Relaxed structures: Nb2O5

A uniaxial stress strained Nb2O5 along [100]. Positive strain is tensile. The atoms and the rest of the lattice relaxed, so that the only stress is the imposed one.

Nb2O5 (P21/m), -2.4% uniaxial strain along [100], relaxed in PBE+D3(BJ) (VASP):
{"group": "P2_1/m", "cell": {"a": 6.526, "b": 3.822, "c": 7.113, "beta": 91.06}, "sites": [["Nb", "2e", 0.1976, 0.75, 0.9052], ["Nb", "2e", 0.2687, 0.25, 0.307], ["O", "2e", 0.0355, 0.75, 0.6883], ["O", "2e", 0.1423, 0.25, 0.9708], ["O", "2e", 0.2534, 0.75, 0.2105], ["O", "2e", 0.3334, 0.25, 0.5421], ["O", "2e", 0.4584, 0.75, 0.8308]]}

Nb2O5 (P21/m), -1.2% uniaxial strain along [100], relaxed in PBE+D3(BJ) (VASP):
{"group": "P2_1/m", "cell": {"a": 6.606, "b": 3.814, "c": 7.079, "beta": 90.54}, "sites": [["Nb", "2e", 0.1973, 0.75, 0.9012], ["Nb", "2e", 0.2681, 0.25, 0.3047], ["O", "2e", 0.0333, 0.75, 0.6872], ["O", "2e", 0.1425, 0.25, 0.9691], ["O", "2e", 0.2534, 0.75, 0.2075], ["O", "2e", 0.3304, 0.25, 0.5406], ["O", "2e", 0.4565, 0.75, 0.8276]]}

Nb2O5 (P21/m), +1.2% uniaxial strain along [100], relaxed in PBE+D3(BJ) (VASP):
{"group": "P2_1/m", "cell": {"a": 6.767, "b": 3.797, "c": 7.011, "beta": 90.43}, "sites": [["Nb", "2e", 0.1981, 0.25, 0.107], ["Nb", "2e", 0.2665, 0.75, 0.6998], ["O", "2e", 0.0293, 0.25, 0.3142], ["O", "2e", 0.1438, 0.75, 0.0347], ["O", "2e", 0.2537, 0.25, 0.7987], ["O", "2e", 0.3228, 0.75, 0.4613], ["O", "2e", 0.4539, 0.25, 0.1795]]}

Nb2O5 (P21/m), +2.4% uniaxial strain along [100], relaxed in PBE+D3(BJ) (VASP):
{"group": "P2_1/m", "cell": {"a": 6.847, "b": 3.787, "c": 6.969, "beta": 90.85}, "sites": [["Nb", "2e", 0.1997, 0.25, 0.1113], ["Nb", "2e", 0.2651, 0.75, 0.7016], ["O", "2e", 0.0276, 0.25, 0.3147], ["O", "2e", 0.1457, 0.75, 0.0368], ["O", "2e", 0.2537, 0.25, 0.8016], ["O", "2e", 0.3181, 0.75, 0.4612], ["O", "2e", 0.4537, 0.25, 0.1834]]}

Nb2O5 (P21/m), +2.4% uniaxial strain along [100], other dimensions held, relaxed in PBE+D3(BJ) (VASP):
{"group": "P2_1/m", "cell": {"a": 6.847, "b": 3.806, "c": 7.047, "beta": 90.04}, "sites": [["Nb", "2e", 0.2, 0.75, 0.8919], ["Nb", "2e", 0.2674, 0.25, 0.2958], ["O", "2e", 0.0255, 0.75, 0.6902], ["O", "2e", 0.1476, 0.25, 0.9633], ["O", "2e", 0.2555, 0.75, 0.1977], ["O", "2e", 0.3205, 0.25, 0.534], ["O", "2e", 0.4518, 0.75, 0.8171]]}
